Relaxed structures: TiTaMo

Superlattices of TiTaMo and TiVMo were built with (001) interfaces. Each has n planes of Ta and then n of V, and n was varied. Each stands free: its atoms and lattice relaxed, so the two kinds of layer share one in-plane lattice. The two pure crystals are given unstrained, in the same structure.

TiTaMo (Imma), relaxed in PBE (CP2K):
{"group": "Imma", "cell": {"a": 5.125, "b": 5.395, "c": 7.391}, "sites": [["Mo", "4d", 0.25, 0.25, 0.75], ["Ta", "4e", 0, 0.25, 0.1255], ["Ti", "4b", 0, 0, 0.5]]}

Ti2TaVMo2 (Imm2), 1 + 1 superlattice, relaxed in PBE (CP2K):
{"group": "Imm2", "cell": {"a": 5.079, "b": 5.359, "c": 7.305}, "sites": [["Mo", "4c", 0.2497, 0, 0.75], ["Ta", "2b", 0, 0.5, 0.8743], ["Ti", "4d", 0, 0.25, 0.4997], ["V", "2a", 0, 0, 0.1263]]}

Ti2TaVMo2 (Pmma), 2 + 2 superlattice, relaxed in PBE (CP2K):
{"group": "Pmma", "cell": {"a": 5.082, "b": 5.356, "c": 7.302}, "sites": [["Mo", "2b", 0, 0.5, 0], ["Mo", "2c", 0, 0, 0.5], ["Ta", "2f", 0.25, 0.5, 0.3761], ["Ti", "4k", 0.25, 0.2464, 0.7556], ["V", "2e", 0.25, 0, 0.1256]]}

TiVMo (Imma), relaxed in PBE (CP2K):
{"group": "Imma", "cell": {"a": 5.032, "b": 5.315, "c": 7.212}, "sites": [["Mo", "4d", 0.25, 0.25, 0.75], ["Ti", "4b", 0, 0, 0.5], ["V", "4e", 0, 0.25, 0.1258]]}
